Relaxed structures: Li2TaNbO6

One point defect at a time was put into Li2TaNbO6: O vacancy (site 2 of 2); Nb vacancy; Li interstitial. The perfect cell has 40 atoms. Its lattice was held, and the atoms relaxed.

A neutral Li interstitial in Li2TaNbO6 (R3), 40-atom cell, spin-polarized, relaxed in PBE:
{"group": "R3", "cell": {"a": 10.38, "c": 13.965}, "sites": [["Li", "3a", 0, 0, 0.1611], ["Li", "3a", 0, 0, 0.314], ["Li", "3a", 0, 0, 0.7599], ["Li", "9b", 0.0019, 0.5018, 0.2768], ["Li", "9b", 0.1667, 0.8331, 0.1074], ["Nb", "3a", 0, 0, 0.5036], ["Nb", "9b", 0.1665, 0.8288, 0.8235], ["O", "9b", 0.0019, 0.3141, 0.7322], ["O", "9b", 0.0027, 0.6916, 0.2328], ["O", "9b", 0.0044, 0.8097, 0.731], ["O", "9b", 0.0048, 0.1815, 0.2324], ["O", "9b", 0.0189, 0.8582, 0.4026], ["O", "9b", 0.0191, 0.1653, 0.8969], ["O", "9b", 0.1645, 0.1398, 0.0666], ["O", "9b", 0.1716, 0.0238, 0.5693], ["Ta", "3a", 0, 0, 0.977], ["Ta", "9b", 0.0065, 0.5034, 0.9948]]}
